Monoclinic Mn9CdZn2O16 from first principles

The starting structure is that of Mn9Zn3O16 (P-4m2), with the Zn on one of its sites replaced by Cd.

Method
VASP relaxed the atoms and the lattice in PBE+U, with PBE PAW potentials (O, Mn_pv, Zn, Cd), a 520 eV cutoff, Gaussian smearing of 0.05 eV, U = 3.9 eV on Mn d and 4×4×3 k-points along the computed cell's own vectors. r2SCAN was run once at that geometry, with no U, from the same starting spins. The spins are collinear and spin–orbit coupling is left out, so no moment has an orbital part. An atom's moment is the part within a sphere round it, so the atoms' moments needn't add up to the cell's. In a test, such moments on V to Ni lay typically 0.2 to 0.4 μB from measured ordered moments. In a test, a search of spin orders like the one below ended with antiparallel spins for three in four known antiferromagnets, and with parallel ones for seven in eight ferromagnets.

Computing times, on virtual CPUs of a shared Intel Xeon server
Method | k-points | Work | Runs | Total CPU time
PBE+U (VASP) | 4×4×3 | 1 cell of 28 atoms, relaxed | 6 | 3.6 h
r2SCAN (VASP) | 4×4×3 | 1 cell of 28 atoms, fixed geometry | 1 | 80 min
A total includes any relaxation, mostly from another method's geometry, and further runs for band edges, spin states, other properties or references, whose cells and meshes can differ.

The relaxed crystal lies within 0.1 Å of the higher symmetry C222. In a test of crystals so near a higher symmetry, about one in twenty had stopped over 1 meV per atom short of its minimum. The PBE+U formation energy is against the pure elements, each relaxed by the same method but with no U on Mn. It includes the fitted corrections of Wang et al. (2021) that the Materials Project uses: −0.687 eV for each O and −1.668 eV for each Mn. In a test on known compounds, such values lay typically 0.05 eV per atom from measured enthalpies, and over 0.18 in one case of ten. It doesn't show whether the crystal is stable against other compounds.

Results
Property | Method and value
Net spin moment of the 28-atom cell | PBE+U gives 5.00 μB, r2SCAN gives 5.00 μB
Formation energy | PBE+U gives −1.967 eV/atom
Volume | PBE+U gives 11.76 Å³ per atom

In PBE+U the state given has antiparallel spins that don't cancel, and a gap at the computed k-points. Its spins started with sizes of 5 μB on Mn. The crystal was first relaxed from a start with parallel spins, and two other patterns of signs were then tried at that geometry. The lower lay 28 meV per atom of Mn below the first state, so it was relaxed in its turn and is the one given. The first had parallel spins, with a net moment of 37.00 μB for this cell. An order that wasn't tried may lie lower. The relaxation kept the symmetry of the atoms and their starting spins. Any distortions of under 0.02 Å were then averaged out. The crystal started in the space group P-4m2 and ended in C2. That change may belong to this one state at 0 K, and need not be seen in a sample.

Structure
The crystal is monoclinic, C2 (No. 5), with a = 8.318 Å, b = 8.237 Å, c = 9.614 Å, β = 90.1°. These and the sites are of the conventional cell, and the computed one has 28 atoms.

Element | Site | Position | Spin moment in PBE+U (μB) | Spin moment in r2SCAN (μB)
O | 4c | 0.1137, 0.1129, 0.8805 | 0.04 | 0.05
O | 4c | 0.1129, 0.6139, 0.3793 | 0.03 | 0.04
O | 4c | 0.3599, 0.1391, 0.1309 | 0.04 | 0.06
O | 4c | 0.1428, 0.1417, 0.3568 | 0.04 | 0.05
O | 4c | 0.1387, 0.3619, 0.1309 | −0.04 | −0.03
O | 4c | 0.3568, 0.3583, 0.3569 | −0.04 | −0.04
O | 4c | 0.1116, 0.8859, 0.1195 | −0.03 | −0.04
O | 4c | 0.1130, 0.3860, 0.6213 | −0.03 | −0.04
Mn | 4c | 0.1240, 0.1248, 0.1250 | 3.89 | 3.77
Mn | 4c | 0.3763, 0.1237, 0.3693 | 3.86 | 3.73
Mn | 4c | 0.3741, 0.3749, 0.1242 | −3.82 | −3.68
Mn | 4c | 0.1235, 0.3763, 0.3687 | −3.85 | −3.72
Mn | 2a | 0, 0.5014, 0 | 4.55 | 4.42
Zn | 4c | 0.2494, 0.7499, 0.2483 | 0.00 | 0.00
Cd | 2b | 0, 0.0000, 1/2 | 0.00 | 0.00